Relaxed structures: Ge3C

In Ge3C, every Ge atom was replaced by Si or Sn. Each began in the structure of Ge3C, and the atoms and the lattice relaxed within its symmetry.

Ge3C (P63mc), relaxed in LDA (VASP):
{"group": "P6_3mc", "cell": {"a": 3.563, "c": 12.08}, "sites": [["C", "2b", "1/3", "2/3", 0.3426], ["Ge", "2a", 0, 0, 0.0899], ["Ge", "2a", 0, 0, 0.3898], ["Ge", "2b", "1/3", "2/3", 0.1777]]}

Ge3C (P63mc), relaxed in r2SCAN+rVV10 (our DFT code):
{"group": "P6_3mc", "cell": {"a": 3.597, "c": 12.116}, "sites": [["C", "2b", "1/3", "2/3", 0.3422], ["Ge", "2a", 0, 0, 0.0908], ["Ge", "2a", 0, 0, 0.3905], ["Ge", "2b", "1/3", "2/3", 0.1766]]}

Ge3C (P63mc), relaxed in OFR2 (VASP):
{"group": "P6_3mc", "cell": {"a": 3.601, "c": 12.129}, "sites": [["C", "2b", "1/3", "2/3", 0.3426], ["Ge", "2a", 0, 0, 0.0904], ["Ge", "2a", 0, 0, 0.3904], ["Ge", "2b", "1/3", "2/3", 0.1766]]}

Ge3C (P63mc), relaxed in HISS (our DFT code):
{"group": "P6_3mc", "cell": {"a": 3.579, "c": 12.035}, "sites": [["C", "2b", "1/3", "2/3", 0.3418], ["Ge", "2a", 0, 0, 0.0915], ["Ge", "2a", 0, 0, 0.3908], ["Ge", "2b", "1/3", "2/3", 0.176]]}

Ge3C (P63mc), relaxed in HSE06 (our DFT code):
{"group": "P6_3mc", "cell": {"a": 3.604, "c": 12.137}, "sites": [["C", "2b", "1/3", "2/3", 0.3421], ["Ge", "2a", 0, 0, 0.0911], ["Ge", "2a", 0, 0, 0.3902], ["Ge", "2b", "1/3", "2/3", 0.1767]]}

Ge3C (P63mc), relaxed in rev-vdW-DF2 (CP2K):
{"group": "P6_3mc", "cell": {"a": 3.67, "c": 12.356}, "sites": [["C", "2b", "1/3", "2/3", 0.3419], ["Ge", "2a", 0, 0, 0.0911], ["Ge", "2a", 0, 0, 0.3904], ["Ge", "2b", "1/3", "2/3", 0.1766]]}

Si3C (P63mc), relaxed in r2SCAN (our DFT code):
{"group": "P6_3mc", "cell": {"a": 3.413, "c": 11.692}, "sites": [["C", "2b", "1/3", "2/3", 0.3428], ["Si", "2a", 0, 0, 0.0894], ["Si", "2a", 0, 0, 0.3894], ["Si", "2b", "1/3", "2/3", 0.1784]]}

Si3C (P63mc), relaxed in PBEsol (our DFT code):
{"group": "P6_3mc", "cell": {"a": 3.386, "c": 11.726}, "sites": [["C", "2b", "1/3", "2/3", 0.3435], ["Si", "2a", 0, 0, 0.088], ["Si", "2a", 0, 0, 0.3884], ["Si", "2b", "1/3", "2/3", 0.1801]]}

Si3C (P63mc), relaxed in LDA (VASP):
{"group": "P6_3mc", "cell": {"a": 3.374, "c": 11.677}, "sites": [["C", "2b", "1/3", "2/3", 0.3434], ["Si", "2a", 0, 0, 0.0882], ["Si", "2a", 0, 0, 0.3885], ["Si", "2b", "1/3", "2/3", 0.18]]}

Si3C (P63mc), relaxed in r2SCAN+rVV10 (our DFT code):
{"group": "P6_3mc", "cell": {"a": 3.405, "c": 11.687}, "sites": [["C", "2b", "1/3", "2/3", 0.3429], ["Si", "2a", 0, 0, 0.0891], ["Si", "2a", 0, 0, 0.3893], ["Si", "2b", "1/3", "2/3", 0.1787]]}

Si3C (P63mc), relaxed in OFR2 (VASP):
{"group": "P6_3mc", "cell": {"a": 3.416, "c": 11.684}, "sites": [["C", "2b", "1/3", "2/3", 0.343], ["Si", "2a", 0, 0, 0.0893], ["Si", "2a", 0, 0, 0.3897], ["Si", "2b", "1/3", "2/3", 0.178]]}

Si3C (P63mc), relaxed in HISS (our DFT code):
{"group": "P6_3mc", "cell": {"a": 3.402, "c": 11.604}, "sites": [["C", "2b", "1/3", "2/3", 0.3426], ["Si", "2a", 0, 0, 0.0902], ["Si", "2a", 0, 0, 0.3894], ["Si", "2b", "1/3", "2/3", 0.1778]]}

Si3C (P63mc), relaxed in HSE06 (our DFT code):
{"group": "P6_3mc", "cell": {"a": 3.41, "c": 11.66}, "sites": [["C", "2b", "1/3", "2/3", 0.3429], ["Si", "2a", 0, 0, 0.0897], ["Si", "2a", 0, 0, 0.3892], ["Si", "2b", "1/3", "2/3", 0.1782]]}

Si3C (P63mc), relaxed in rev-vdW-DF2 (CP2K):
{"group": "P6_3mc", "cell": {"a": 3.432, "c": 11.699}, "sites": [["C", "2b", "1/3", "2/3", 0.3425], ["Si", "2a", 0, 0, 0.0901], ["Si", "2a", 0, 0, 0.3899], ["Si", "2b", "1/3", "2/3", 0.1775]]}

Sn3C (P63mc), unstable to distortion according to a learned potential, relaxed in r2SCAN (our DFT code):
{"group": "P6_3mc", "cell": {"a": 3.449, "c": 18.639}, "sites": [["C", "2b", "1/3", "2/3", 0.3424], ["Sn", "2a", 0, 0, 0.045], ["Sn", "2a", 0, 0, 0.3865], ["Sn", "2b", "1/3", "2/3", 0.2261]]}

Sn3C (P63mc), unstable to distortion according to a learned potential, relaxed in PBEsol (our DFT code):
{"group": "P6_3mc", "cell": {"a": 3.428, "c": 18.119}, "sites": [["C", "2b", "1/3", "2/3", 0.3414], ["Sn", "2a", 0, 0, 0.05], ["Sn", "2a", 0, 0, 0.3869], ["Sn", "2b", "1/3", "2/3", 0.2217]]}

Sn3C (P63mc), unstable to distortion according to a learned potential, relaxed in LDA (VASP):
{"group": "P6_3mc", "cell": {"a": 3.402, "c": 17.98}, "sites": [["C", "2b", "1/3", "2/3", 0.3415], ["Sn", "2a", 0, 0, 0.0499], ["Sn", "2a", 0, 0, 0.387], ["Sn", "2b", "1/3", "2/3", 0.2217]]}

Sn3C (P63mc), unstable to distortion according to a learned potential, relaxed in OFR2 (VASP):
{"group": "P6_3mc", "cell": {"a": 3.435, "c": 18.302}, "sites": [["C", "2b", "1/3", "2/3", 0.3418], ["Sn", "2a", 0, 0, 0.0479], ["Sn", "2a", 0, 0, 0.3871], ["Sn", "2b", "1/3", "2/3", 0.2232]]}

Sn3C (P63mc), unstable to distortion according to a learned potential, relaxed in HISS (our DFT code):
{"group": "P6_3mc", "cell": {"a": 3.423, "c": 18.797}, "sites": [["C", "2b", "1/3", "2/3", 0.3433], ["Sn", "2a", 0, 0, 0.0417], ["Sn", "2a", 0, 0, 0.386], ["Sn", "2b", "1/3", "2/3", 0.229]]}

Sn3C (P63mc), unstable to distortion according to a learned potential, relaxed in HSE06 (our DFT code):
{"group": "P6_3mc", "cell": {"a": 3.439, "c": 18.732}, "sites": [["C", "2b", "1/3", "2/3", 0.3427], ["Sn", "2a", 0, 0, 0.0436], ["Sn", "2a", 0, 0, 0.3862], ["Sn", "2b", "1/3", "2/3", 0.2274]]}

Sn3C (P63mc), unstable to distortion according to a learned potential, relaxed in rev-vdW-DF2 (CP2K):
{"group": "P6_3mc", "cell": {"a": 3.524, "c": 18.772}, "sites": [["C", "2b", "1/3", "2/3", 0.3426], ["Sn", "2a", 0, 0, 0.0469], ["Sn", "2a", 0, 0, 0.3859], ["Sn", "2b", "1/3", "2/3", 0.2247]]}

Si3C (P63mc), held on the lattice of Ge3C, relaxed in r2SCAN (our DFT code):
{"group": "P6_3mc", "cell": {"a": 3.611, "c": 12.138}, "sites": [["C", "2b", "1/3", "2/3", 0.3398], ["Si", "2a", 0, 0, 0.0938], ["Si", "2a", 0, 0, 0.3907], ["Si", "2b", "1/3", "2/3", 0.1758]]}

Si3C (P63mc), held on the lattice of Ge3C, relaxed in PBEsol (our DFT code):
{"group": "P6_3mc", "cell": {"a": 3.591, "c": 12.178}, "sites": [["C", "2b", "1/3", "2/3", 0.3404], ["Si", "2a", 0, 0, 0.0928], ["Si", "2a", 0, 0, 0.3895], ["Si", "2b", "1/3", "2/3", 0.1773]]}

Si3C (P63mc), held on the lattice of Ge3C, relaxed in LDA (VASP):
{"group": "P6_3mc", "cell": {"a": 3.563, "c": 12.08}, "sites": [["C", "2b", "1/3", "2/3", 0.3406], ["Si", "2a", 0, 0, 0.0925], ["Si", "2a", 0, 0, 0.3895], ["Si", "2b", "1/3", "2/3", 0.1774]]}

Si3C (P63mc), held on the lattice of Ge3C, relaxed in OFR2 (VASP):
{"group": "P6_3mc", "cell": {"a": 3.601, "c": 12.129}, "sites": [["C", "2b", "1/3", "2/3", 0.3402], ["Si", "2a", 0, 0, 0.0935], ["Si", "2a", 0, 0, 0.3908], ["Si", "2b", "1/3", "2/3", 0.1755]]}

Si3C (P63mc), held on the lattice of Ge3C, relaxed in HISS (our DFT code):
{"group": "P6_3mc", "cell": {"a": 3.58, "c": 12.033}, "sites": [["C", "2b", "1/3", "2/3", 0.34], ["Si", "2a", 0, 0, 0.0938], ["Si", "2a", 0, 0, 0.3904], ["Si", "2b", "1/3", "2/3", 0.1758]]}

Si3C (P63mc), held on the lattice of Ge3C, relaxed in HSE06 (our DFT code):
{"group": "P6_3mc", "cell": {"a": 3.604, "c": 12.137}, "sites": [["C", "2b", "1/3", "2/3", 0.3398], ["Si", "2a", 0, 0, 0.0939], ["Si", "2a", 0, 0, 0.3904], ["Si", "2b", "1/3", "2/3", 0.1758]]}

Si3C (P63mc), held on the lattice of Ge3C, relaxed in rev-vdW-DF2 (CP2K):
{"group": "P6_3mc", "cell": {"a": 3.67, "c": 12.356}, "sites": [["C", "2b", "1/3", "2/3", 0.3386], ["Si", "2a", 0, 0, 0.0953], ["Si", "2a", 0, 0, 0.3909], ["Si", "2b", "1/3", "2/3", 0.1752]]}
